Computed properties of BaMoAsO6 (P-31c)

BaMoAsO6 was derived from BaMoAsO6 (P312) by rearranging the As and Mo atoms into a pattern of space group P-31c.

We optimised the atoms and lattice with plane-wave r2SCAN in VASP, keeping the symmetry. We then ran the hybrid HSE06 (VASP) on the result. For comparison we relaxed it with PBEsol (VASP) and the machine-learned potential PET-OMat-S.

Computing times, on virtual CPUs of a shared Intel Xeon server
Method | k-points | One run
r2SCAN (VASP) | 7×7×3 | not given
PBEsol (VASP) | 7×7×3 | not given
OFR2 (VASP) | 7×7×3 | not given
HSE06 (VASP) | 4×4×2 | not given
PET-OMat-S | n/a | under 1 s on 1 CPU
PBEsol+DMFT (w2dynamics) | 8×8×4 | 16 min on 8 CPUs
One run is the wall time to compute the 18-atom cell from scratch, at fixed geometry with those k-points, plus any analysis of its bands, orbitals and charges, which differs between methods. DMFT's k-points and times are for primitive cells, which can have fewer atoms, and one run covers its bands and all the iterations of its loop.

The HSE06 k-mesh misses a band edge, which was reached by a step of 0.12 eV along the r2SCAN bands. The density of states is a broadened average over interpolated bands, and can be 20% or more from the value at the Fermi level itself. The spins were started parallel, and another order may lie lower.

{"space_group": "P-31c (No. 163)", "abc_angstrom": [5.165, 5.165, 11.324], "angles": [90, 90, 120], "sites": [["O", "12i", 0.4106, 0.0161, 0.1548], ["As", "2d", 0.6667, 0.3333, 0.25], ["Mo", "2c", 0.3333, 0.6667, 0.25], ["Ba", "2b", 0, 0, 0]]}

At 0 K, PET-OMat-S finds no imaginary vibration in a supercell of 72 atoms.

Property | Method and value
Band gap (eV) | r2SCAN gives 0.41, HSE06 gives 1.66, PBEsol gives 0.00
Formation energy (eV/atom) | r2SCAN gives −2.207
Spin moment per atom (μB) | r2SCAN gives 0.11, HSE06 gives 0.11, PBEsol gives 0.02
Volume per atom (Å³) | r2SCAN gives 14.54, PET-OMat-S gives 15.14
Bulk modulus (GPa) | PET-OMat-S gives 95
Density of states within 0.4 eV of E_F (states/eV per atom) | PBEsol gives 0.20

In r2SCAN the valence edge is mainly Mo d and O p; the conduction edge is mainly Mo d. Dynamical mean-field theory (PBEsol+DMFT in w2dynamics; U = 3.7 eV and J = 0.53 eV on Mo d; a static U of 2 eV on As p and 8 eV on O p) describes the paramagnet at 600 K. Such results depend on U and J, and a gap is typically 0.6 eV off. The paramagnet is an insulator, whose states are 71% Mo d just below the gap and 69% just above. It has a gap of about 0.3 eV and unscreened d moments of up to 0.8 μB.